Relaxed structures: ScRhNiZn

One point defect at a time was put into ScRhNiZn: Zn-on-Sc antisite; Rh-on-Sc antisite; Sc-on-Zn antisite. The perfect cell has 32 atoms. Its lattice was held, and the atoms relaxed.

A neutral Zn-on-Sc antisite in ScRhNiZn (F-43m), 32-atom cell, relaxed in r2SCAN:
{"group": "F-43m", "cell": {"a": 12.178}, "sites": [["Ni", "16e", 0.1202, 0.1202, 0.1202], ["Ni", "16e", 0.1246, 0.1246, 0.6246], ["Rh", "16e", 0.1212, 0.1212, 0.8788], ["Rh", "16e", 0.1248, 0.1248, 0.3752], ["Sc", "4b", 0, 0, 0.5], ["Sc", "24g", 0.0013, 0.25, 0.75], ["Zn", "4a", 0, 0, 0], ["Zn", "4c", 0.25, 0.25, 0.25], ["Zn", "4d", 0.25, 0.25, 0.75], ["Zn", "24f", 0, 0, 0.2508]]}

A neutral Zn-on-Sc antisite in ScRhNiZn (F-43m), 32-atom cell, relaxed in PBEsol:
{"group": "F-43m", "cell": {"a": 12.109}, "sites": [["Ni", "16e", 0.1203, 0.1203, 0.1203], ["Ni", "16e", 0.1247, 0.1247, 0.6247], ["Rh", "16e", 0.1213, 0.1213, 0.8787], ["Rh", "16e", 0.1248, 0.1248, 0.3752], ["Sc", "4b", 0, 0, 0.5], ["Sc", "24g", 0.0013, 0.25, 0.75], ["Zn", "4a", 0, 0, 0], ["Zn", "4c", 0.25, 0.25, 0.25], ["Zn", "4d", 0.25, 0.25, 0.75], ["Zn", "24f", 0, 0, 0.251]]}

A neutral Zn-on-Sc antisite in ScRhNiZn (F-43m), 32-atom cell, relaxed in r2SCAN+rVV10:
{"group": "F-43m", "cell": {"a": 12.132}, "sites": [["Ni", "16e", 0.1202, 0.1202, 0.1202], ["Ni", "16e", 0.1246, 0.1246, 0.6246], ["Rh", "16e", 0.1212, 0.1212, 0.8788], ["Rh", "16e", 0.1248, 0.1248, 0.3752], ["Sc", "4b", 0, 0, 0.5], ["Sc", "24g", 0.0013, 0.25, 0.75], ["Zn", "4a", 0, 0, 0], ["Zn", "4c", 0.25, 0.25, 0.25], ["Zn", "4d", 0.25, 0.25, 0.75], ["Zn", "24f", 0, 0, 0.2507]]}

A neutral Rh-on-Sc antisite in ScRhNiZn (F-43m), 32-atom cell, relaxed in r2SCAN:
{"group": "F-43m", "cell": {"a": 12.178}, "sites": [["Ni", "16e", 0.1226, 0.1226, 0.1226], ["Ni", "16e", 0.1255, 0.1255, 0.6255], ["Rh", "4a", 0, 0, 0], ["Rh", "16e", 0.1236, 0.1236, 0.8764], ["Rh", "16e", 0.1247, 0.1247, 0.3753], ["Sc", "4b", 0, 0, 0.5], ["Sc", "24g", 0.0013, 0.25, 0.75], ["Zn", "4c", 0.25, 0.25, 0.25], ["Zn", "4d", 0.25, 0.25, 0.75], ["Zn", "24f", 0, 0, 0.2472]]}

A neutral Rh-on-Sc antisite in ScRhNiZn (F-43m), 32-atom cell, relaxed in PBEsol:
{"group": "F-43m", "cell": {"a": 12.109}, "sites": [["Ni", "16e", 0.1227, 0.1227, 0.1227], ["Ni", "16e", 0.1255, 0.1255, 0.6255], ["Rh", "4a", 0, 0, 0], ["Rh", "16e", 0.1236, 0.1236, 0.8764], ["Rh", "16e", 0.1248, 0.1248, 0.3752], ["Sc", "4b", 0, 0, 0.5], ["Sc", "24g", 0.0013, 0.25, 0.75], ["Zn", "4c", 0.25, 0.25, 0.25], ["Zn", "4d", 0.25, 0.25, 0.75], ["Zn", "24f", 0, 0, 0.2475]]}

A neutral Rh-on-Sc antisite in ScRhNiZn (F-43m), 32-atom cell, relaxed in r2SCAN+rVV10:
{"group": "F-43m", "cell": {"a": 12.132}, "sites": [["Ni", "16e", 0.1227, 0.1227, 0.1227], ["Ni", "16e", 0.1255, 0.1255, 0.6255], ["Rh", "4a", 0, 0, 0], ["Rh", "16e", 0.1237, 0.1237, 0.8763], ["Rh", "16e", 0.1247, 0.1247, 0.3753], ["Sc", "4b", 0, 0, 0.5], ["Sc", "24g", 0.0013, 0.25, 0.75], ["Zn", "4c", 0.25, 0.25, 0.25], ["Zn", "4d", 0.25, 0.25, 0.75], ["Zn", "24f", 0, 0, 0.2472]]}

A neutral Sc-on-Zn antisite in ScRhNiZn (F-43m), 32-atom cell, relaxed in r2SCAN:
{"group": "F-43m", "cell": {"a": 12.178}, "sites": [["Ni", "16e", 0.1238, 0.1238, 0.6238], ["Ni", "16e", 0.1243, 0.1243, 0.1243], ["Rh", "16e", 0.1244, 0.1244, 0.3756], ["Rh", "16e", 0.1257, 0.1257, 0.8743], ["Sc", "4a", 0, 0, 0], ["Sc", "4b", 0, 0, 0.5], ["Sc", "4d", 0.25, 0.25, 0.75], ["Sc", "24g", 0.0056, 0.25, 0.25], ["Zn", "4c", 0.25, 0.25, 0.25], ["Zn", "24f", 0, 0, 0.2499]]}

A neutral Sc-on-Zn antisite in ScRhNiZn (F-43m), 32-atom cell, relaxed in PBEsol:
{"group": "F-43m", "cell": {"a": 12.109}, "sites": [["Ni", "16e", 0.1238, 0.1238, 0.6238], ["Ni", "16e", 0.1244, 0.1244, 0.1244], ["Rh", "16e", 0.1245, 0.1245, 0.3755], ["Rh", "16e", 0.1258, 0.1258, 0.8742], ["Sc", "4a", 0, 0, 0], ["Sc", "4b", 0, 0, 0.5], ["Sc", "4d", 0.25, 0.25, 0.75], ["Sc", "24g", 0.0054, 0.25, 0.25], ["Zn", "4c", 0.25, 0.25, 0.25], ["Zn", "24f", 0, 0, 0.2498]]}

A neutral Sc-on-Zn antisite in ScRhNiZn (F-43m), 32-atom cell, relaxed in r2SCAN+rVV10:
{"group": "F-43m", "cell": {"a": 12.132}, "sites": [["Ni", "16e", 0.1238, 0.1238, 0.6238], ["Ni", "16e", 0.1243, 0.1243, 0.1243], ["Rh", "16e", 0.1244, 0.1244, 0.3756], ["Rh", "16e", 0.1256, 0.1256, 0.8744], ["Sc", "4a", 0, 0, 0], ["Sc", "4b", 0, 0, 0.5], ["Sc", "4d", 0.25, 0.25, 0.75], ["Sc", "24g", 0.0056, 0.25, 0.25], ["Zn", "4c", 0.25, 0.25, 0.25], ["Zn", "24f", 0, 0, 0.2499]]}
